Triclinic Co4CuAg5Al4 from first principles

Co4CuAg5Al4 was derived from Co2Ag3Al2 (C2/m; itself made from Al by substitution) by replacing 16.7% of the Ag by Cu in an ordered pattern.

Structure relaxed by r2SCAN in the program VASP. Also run on that structure: MGGAC (VASP). Relaxed separately: PBEsol (VASP) and the machine-learned potential MACE-MPA-0.

Computing times, on virtual CPUs of a shared Intel Xeon server
Method | k-points | One run
r2SCAN (VASP) | 7×6×4 | not given
r2SCAN (GPAW) | 7×6×4 | 9.5 min on 8 CPUs
PBEsol (VASP) | 7×6×4 | not given
MGGAC (VASP) | 7×6×4 | not given
MACE-MPA-0 | n/a | under 1 s on 1 CPU
One run is the wall time to compute the 14-atom cell from scratch, at fixed geometry with those k-points, plus any analysis of its bands, orbitals and charges, which differs between methods.

The properties listed below are for a state with no moment on Co. MGGAC is a meta-GGA whose exchange comes from a model hole and depends on the kinetic energy density alone. The density of states is a broadened average over interpolated bands, and can be 20% or more from the value at the Fermi level itself. The k-mesh alone can make changes of about 3% in the density of states, so its trend here is hardly resolved.

The crystal is triclinic (P-1). Its primitive cell in POSCAR format:
Co4CuAg5Al4
1.0
1.4132 4.4148 0.0269
5.6542 -0.0005 0.0044
-2.833 -0.2517 -7.7824
Al Co Cu Ag
4 4 1 5
Direct
0.2749 0.9667 0.0741
0.2768 0.4677 0.0698
0.7232 0.0323 0.9302
0.7251 0.5333 0.9259
0.1373 0.1276 0.8317
0.1368 0.6339 0.8295
0.8632 0.8661 0.1705
0.8627 0.3724 0.1683
0 0.75 0.5
0 0.25 0.5
0.5609 0.1847 0.6586
0.5444 0.6933 0.6546
0.4556 0.8067 0.3454
0.4391 0.3153 0.3414

Property | r2SCAN | PBEsol | MACE-MPA-0 | MGGAC
Formation energy (eV/atom) | 0.066 | −0.023 | −0.021 | n/a
Volume per atom (Å³) | 13.87 | 13.62 | 14.29 | n/a
Bulk modulus (GPa) | n/a | n/a | 110 | n/a
Density of states within 0.4 eV of E_F (states/eV per atom) | 0.62 | 0.76 | n/a | 0.55

It has no band gap in r2SCAN, and the states at the Fermi level are mainly Co d.

At 0 K, MACE-MPA-0 finds no imaginary vibration in a supercell of 56 atoms. In r2SCAN it is unstable against its elements.